Relaxed structures: LiNiOS

Hydrostatic pressure was applied to LiNiOS. The atoms and the lattice relaxed at each pressure.

LiNiOS (R3m), at 4 GPa, relaxed in PBEsol (Quantum ESPRESSO):
{"group": "R3m", "cell": {"a": 3.009, "c": 16.077}, "sites": [["Li", "3a", 0, 0, 0.0284], ["Ni", "3a", 0, 0, 0.4863], ["O", "3a", 0, 0, 0.7511], ["S", "3a", 0, 0, 0.2341]]}

LiNiOS (R3m), at 8 GPa, relaxed in PBEsol (Quantum ESPRESSO):
{"group": "R3m", "cell": {"a": 2.982, "c": 15.785}, "sites": [["Li", "3a", 0, 0, 0.9726], ["Ni", "3a", 0, 0, 0.5136], ["O", "3a", 0, 0, 0.2499], ["S", "3a", 0, 0, 0.7639]]}

LiNiOS (R3m), at 16 GPa, relaxed in PBEsol (Quantum ESPRESSO):
{"group": "R3m", "cell": {"a": 2.936, "c": 15.371}, "sites": [["Li", "3a", 0, 0, 0.0263], ["Ni", "3a", 0, 0, 0.4865], ["O", "3a", 0, 0, 0.7484], ["S", "3a", 0, 0, 0.2388]]}
